Relaxed structures: ZnS

Biaxial strain was applied to ZnS in the (0001) plane. Positive strain is tensile. The atoms and the rest of the lattice relaxed, so that the only stress is the imposed one.

ZnS (P63mc), +2% biaxial strain in the (0001) plane, relaxed in r2SCAN (VASP):
{"group": "P6_3mc", "cell": {"a": 3.886, "c": 43.049}, "sites": [["S", "2a", 0, 0, 0.1969], ["S", "2a", 0, 0, 0.411], ["S", "2b", "1/3", "2/3", 0.0541], ["S", "2b", "1/3", "2/3", 0.2682], ["S", "2b", "1/3", "2/3", 0.4824], ["S", "2b", "1/3", "2/3", 0.6255], ["S", "2b", "1/3", "2/3", 0.8396], ["Zn", "2a", 0, 0, 0.1426], ["Zn", "2a", 0, 0, 0.3567], ["Zn", "2b", "1/3", "2/3", 0.2139], ["Zn", "2b", "1/3", "2/3", 0.4281], ["Zn", "2b", "1/3", "2/3", 0.5712], ["Zn", "2b", "1/3", "2/3", 0.7853], ["Zn", "2b", "1/3", "2/3", 0.9996]]}

ZnS (P63mc), +3% biaxial strain in the (0001) plane, relaxed in r2SCAN (VASP):
{"group": "P6_3mc", "cell": {"a": 3.924, "c": 42.768}, "sites": [["S", "2a", 0, 0, 0.197], ["S", "2a", 0, 0, 0.4111], ["S", "2b", "1/3", "2/3", 0.0544], ["S", "2b", "1/3", "2/3", 0.2684], ["S", "2b", "1/3", "2/3", 0.4826], ["S", "2b", "1/3", "2/3", 0.6258], ["S", "2b", "1/3", "2/3", 0.8397], ["Zn", "2a", 0, 0, 0.1423], ["Zn", "2a", 0, 0, 0.3564], ["Zn", "2b", "1/3", "2/3", 0.2137], ["Zn", "2b", "1/3", "2/3", 0.4279], ["Zn", "2b", "1/3", "2/3", 0.5711], ["Zn", "2b", "1/3", "2/3", 0.785], ["Zn", "2b", "1/3", "2/3", 0.9996]]}

ZnS (P63mc), +3% biaxial strain in the (0001) plane, other dimensions held, relaxed in r2SCAN (VASP):
{"group": "P6_3mc", "cell": {"a": 3.924, "c": 43.553}, "sites": [["S", "2a", 0, 0, 0.1968], ["S", "2a", 0, 0, 0.4109], ["S", "2b", "1/3", "2/3", 0.054], ["S", "2b", "1/3", "2/3", 0.2682], ["S", "2b", "1/3", "2/3", 0.4824], ["S", "2b", "1/3", "2/3", 0.6254], ["S", "2b", "1/3", "2/3", 0.8396], ["Zn", "2a", 0, 0, 0.1426], ["Zn", "2a", 0, 0, 0.3567], ["Zn", "2b", "1/3", "2/3", 0.214], ["Zn", "2b", "1/3", "2/3", 0.4282], ["Zn", "2b", "1/3", "2/3", 0.5712], ["Zn", "2b", "1/3", "2/3", 0.7854], ["Zn", "2b", "1/3", "2/3", 0.9997]]}
